Relaxed structures: Na2H6PtO6

The amount of Sr in Na2H6PtO6 was varied, by putting it in place of one Na atom in cells of 45 and 30 atoms. In each cell the atoms and the lattice relaxed.

Na2H6PtO6 (P-3), relaxed in r2SCAN+D3(BJ):
{"group": "P-3", "cell": {"a": 5.758, "c": 4.544}, "sites": [["H", "6g", 0.1474, 0.3321, 0.4057], ["Na", "2d", "1/3", "2/3", 0.9444], ["O", "6g", 0.0214, 0.3023, 0.2471], ["Pt", "1a", 0, 0, 0]]}

Sr substituting for Na in Na2H6PtO6 (P-3), 16.7% Sr, spin-polarized, relaxed in r2SCAN+D3(BJ):
{"group": "R3", "cell": {"a": 10.134, "c": 13.664}, "sites": [["H", "9b", 0.0023, 0.8264, 0.1983], ["H", "9b", 0.0028, 0.4927, 0.4716], ["H", "9b", 0.008, 0.8333, 0.8629], ["H", "9b", 0.0174, 0.844, 0.5311], ["H", "9b", 0.1695, 0.8193, 0.1352], ["H", "9b", 0.1712, 0.3447, 0.467], ["Na", "3a", 0, 0, 0.3495], ["Na", "3a", 0, 0, 0.6848], ["Na", "9b", 0.0043, 0.3425, 0.9786], ["O", "9b", 0.0776, 0.8583, 0.9184], ["O", "9b", 0.0844, 0.8606, 0.2459], ["O", "9b", 0.0888, 0.8655, 0.5846], ["O", "9b", 0.1899, 0.7705, 0.0801], ["O", "9b", 0.1964, 0.7757, 0.4161], ["O", "9b", 0.1996, 0.794, 0.7534], ["Pt", "9b", 0.001, 0.6723, 0.6669], ["Sr", "3a", 0, 0, 0.0353]]}

Sr substituting for Na in Na2H6PtO6 (P-3), 16.7% Sr, spin-polarized, relaxed in rVV10:
{"group": "R3", "cell": {"a": 10.306, "c": 13.752}, "sites": [["H", "9b", 0.0084, 0.8335, 0.531], ["H", "9b", 0.0132, 0.8343, 0.193], ["H", "9b", 0.0189, 0.8445, 0.8634], ["H", "9b", 0.1614, 0.3395, 0.1404], ["H", "9b", 0.1719, 0.8202, 0.4695], ["H", "9b", 0.1723, 0.3475, 0.8023], ["Na", "3a", 0, 0, 0.0176], ["Na", "3a", 0, 0, 0.6835], ["Na", "9b", 0.0028, 0.3418, 0.3136], ["O", "9b", 0.0822, 0.8592, 0.2493], ["O", "9b", 0.0884, 0.8635, 0.5797], ["O", "9b", 0.0897, 0.8655, 0.9176], ["O", "9b", 0.1918, 0.7708, 0.4145], ["O", "9b", 0.1965, 0.7739, 0.7509], ["O", "9b", 0.2021, 0.7903, 0.087], ["Pt", "9b", 0.0006, 0.671, 0.0003], ["Sr", "3a", 0, 0, 0.3611]]}

Sr substituting for Na in Na2H6PtO6 (P-3), 25% Sr, spin-polarized, relaxed in r2SCAN+D3(BJ):
{"group": "P3", "cell": {"a": 5.892, "c": 9.149}, "sites": [["H", "3d", 0.1343, 0.3285, 0.2154], ["H", "3d", 0.1491, 0.3196, 0.6965], ["H", "3d", 0.3324, 0.1913, 0.2975], ["H", "3d", 0.3409, 0.1799, 0.7907], ["Na", "1b", "1/3", "2/3", 0.47], ["Na", "1c", "2/3", "1/3", 0.0345], ["Na", "1c", "2/3", "1/3", 0.5272], ["O", "3d", 0.0199, 0.3105, 0.1336], ["O", "3d", 0.0258, 0.299, 0.6195], ["O", "3d", 0.2994, 0.2793, 0.3783], ["O", "3d", 0.3194, 0.2784, 0.8696], ["Pt", "1a", 0, 0, 0.0018], ["Pt", "1a", 0, 0, 0.497], ["Sr", "1b", "1/3", "2/3", 0.9663]]}

Sr substituting for Na in Na2H6PtO6 (P-3), 25% Sr, spin-polarized, relaxed in rVV10:
{"group": "P3", "cell": {"a": 5.982, "c": 9.211}, "sites": [["H", "3d", 0.131, 0.3299, 0.2174], ["H", "3d", 0.1469, 0.3223, 0.6979], ["H", "3d", 0.3351, 0.1965, 0.2958], ["H", "3d", 0.3426, 0.1852, 0.7891], ["Na", "1b", "1/3", "2/3", 0.4712], ["Na", "1c", "2/3", "1/3", 0.0336], ["Na", "1c", "2/3", "1/3", 0.5261], ["O", "3d", 0.0176, 0.312, 0.1346], ["O", "3d", 0.0231, 0.3, 0.6205], ["O", "3d", 0.3005, 0.2835, 0.3769], ["O", "3d", 0.3204, 0.283, 0.8686], ["Pt", "1a", 0, 0, 0.0018], ["Pt", "1a", 0, 0, 0.4968], ["Sr", "1b", "1/3", "2/3", 0.9686]]}
